Relaxed structures: CrVO3

In CrVO3, every Cr atom was replaced by Ti, Mn or Fe. Each began in the structure of CrVO3, and the atoms and the lattice relaxed within its symmetry.

CrVO3 (R3c), spin-polarized, relaxed in PBEsol:
{"group": "R3c", "cell": {"a": 4.818, "c": 13.938}, "sites": [["Cr", "6a", 0, 0, 0.1579], ["O", "18b", 0.0139, 0.3449, 0.9167], ["V", "6a", 0, 0, 0.3419]]}

TiVO3 (R3c), spin-polarized, relaxed in PBEsol:
{"group": "R3c", "cell": {"a": 4.927, "c": 14.028}, "sites": [["O", "18b", 0.0173, 0.3469, 0.9174], ["Ti", "6a", 0, 0, 0.1554], ["V", "6a", 0, 0, 0.3423]]}

MnVO3 (R3c), spin-polarized, unstable to distortion according to a learned potential, relaxed in PBEsol:
{"group": "R3c", "cell": {"a": 4.641, "c": 14.293}, "sites": [["Mn", "6a", 0, 0, 0.3392], ["O", "18b", 0.0082, 0.3368, 0.417], ["V", "6a", 0, 0, 0.16]]}

MnVO3 (R3c), spin-polarized, unstable to distortion according to a learned potential, relaxed in r2SCAN (doubtful):
{"group": "R3c", "cell": {"a": 4.99, "c": 13.918}, "sites": [["Mn", "6a", 0, 0, 0.3492], ["O", "18b", 0.0059, 0.3108, 0.7499], ["V", "6a", 0, 0, 0.1511]]}

FeVO3 (R3c), spin-polarized, relaxed in PBEsol:
{"group": "R3c", "cell": {"a": 4.921, "c": 13.8}, "sites": [["Fe", "6a", 0, 0, 0.3536], ["O", "18b", 0.0036, 0.3641, 0.4142], ["V", "6a", 0, 0, 0.1538]]}

TiVO3 (R3c), held on the lattice of CrVO3, spin-polarized, relaxed in PBEsol:
{"group": "R3c", "cell": {"a": 4.818, "c": 13.938}, "sites": [["O", "18b", 0.006, 0.3241, 0.7492], ["Ti", "6a", 0, 0, 0.3437], ["V", "6a", 0, 0, 0.1587]]}
